Crystal record: SrCd2CO (P3m1)

SrCd2CO was derived from SrZn2CO (P3m1; itself made from SrZn2P2 by substitution) by replacing Zn by Cd.

How was it computed?
We optimised the atoms and lattice with plane-wave PBEsol in VASP, keeping the symmetry. For comparison we relaxed it with the machine-learned potential SevenNet-l3i5.

Computing times, on virtual CPUs of a shared server
Method | k-points | One run
PBEsol (VASP) | 13×13×6 | 2.5 min on 1 CPU
SevenNet-l3i5 | n/a | under 1 s on 1 CPU
One run is the wall time to compute the 5-atom cell from scratch, at fixed geometry with those k-points, plus any analysis of its bands, orbitals and charges, which differs between methods.

A machine-learned potential finds that this structure, once disturbed, distorts and gains at least 117 meV per atom. The density of states is a broadened average over interpolated bands, and can be 20% or more from the value at the Fermi level itself. The formation energy's elemental references include diamond-cubic C.

Where are the atoms?
data_SrCd2CO
_symmetry_space_group_name_H-M 'P3m1'
_symmetry_Int_Tables_number 156
_cell_length_a 3.848
_cell_length_b 3.848
_cell_length_c 6.769
_cell_angle_alpha 90
_cell_angle_beta 90
_cell_angle_gamma 120
loop_
_atom_site_label
_atom_site_fract_x
_atom_site_fract_y
_atom_site_fract_z
C1 0 0 0.2715
O1 0.3333 0.6667 0.7998
Cd1 0.3333 0.6667 0.3257
Cd2 0 0 0.613
Sr1 0.6667 0.3333 0.99

What does the calculation predict?
Property | PBEsol | SevenNet-l3i5
Formation energy (eV/atom) | −0.271 | −0.303
Volume per atom (Å³) | 17.36 | 18.60
Density of states at E_F (states/eV per atom) | 0.19 | n/a

It has no band gap in PBEsol.

What is known of its stability?
At 0 K, SevenNet-l3i5 finds it unstable against strain.